Relaxed structures: RbCd4As3

In RbCd4As3, a fraction x of the Rb atoms was replaced by Cs. Every composition used one cell of 16 atoms with 2 of these sites, and the atoms and the lattice relaxed.

RbCd4As3 (C2/m), relaxed in PBEsol (VASP):
{"group": "C2/m", "cell": {"a": 7.747, "b": 4.475, "c": 12.499, "beta": 101.94}, "sites": [["As", "2a", 0, 0, 0], ["As", "4i", 0.2302, 0, 0.6913], ["Cd", "4i", 0.0859, 0, 0.2569], ["Cd", "4i", 0.1976, 0.5, 0.0924], ["Rb", "2d", 0, 0.5, 0.5]]}

RbCd4As3 (C2/m), relaxed in PBE (SIESTA):
{"group": "C2/m", "cell": {"a": 7.904, "b": 4.565, "c": 12.779, "beta": 101.92}, "sites": [["As", "2a", 0, 0, 0], ["As", "4i", 0.2305, 0, 0.692], ["Cd", "4i", 0.0857, 0, 0.2566], ["Cd", "4i", 0.1977, 0.5, 0.0928], ["Rb", "2d", 0, 0.5, 0.5]]}

CsRbCd8As6 (P2/m), relaxed in PBE (SIESTA):
{"group": "P2/m", "cell": {"a": 7.914, "b": 4.57, "c": 12.971, "beta": 101.77}, "sites": [["As", "1a", 0, 0, 0], ["As", "1e", 0.5, 0.5, 0], ["As", "2m", 0.2339, 0, 0.6978], ["As", "2n", 0.2696, 0.5, 0.3038], ["Cd", "2m", 0.0846, 0, 0.2537], ["Cd", "2m", 0.303, 0, 0.9093], ["Cd", "2n", 0.1974, 0.5, 0.0917], ["Cd", "2n", 0.416, 0.5, 0.7487], ["Cs", "1f", 0, 0.5, 0.5], ["Rb", "1g", 0.5, 0, 0.5]]}

CsCd4As3 (C2/m), relaxed in PBEsol (VASP):
{"group": "C2/m", "cell": {"a": 7.762, "b": 4.484, "c": 12.849, "beta": 101.64}, "sites": [["As", "2a", 0, 0, 0], ["As", "4i", 0.2333, 0, 0.7007], ["Cd", "4i", 0.0833, 0, 0.2491], ["Cd", "4i", 0.1967, 0.5, 0.0893], ["Cs", "2d", 0, 0.5, 0.5]]}

CsCd4As3 (C2/m), relaxed in PBE (SIESTA):
{"group": "C2/m", "cell": {"a": 7.923, "b": 4.576, "c": 13.134, "beta": 101.62}, "sites": [["As", "2a", 0, 0, 0], ["As", "4i", 0.2338, 0, 0.7012], ["Cd", "4i", 0.083, 0, 0.2491], ["Cd", "4i", 0.1967, 0.5, 0.0898], ["Cs", "2d", 0, 0.5, 0.5]]}
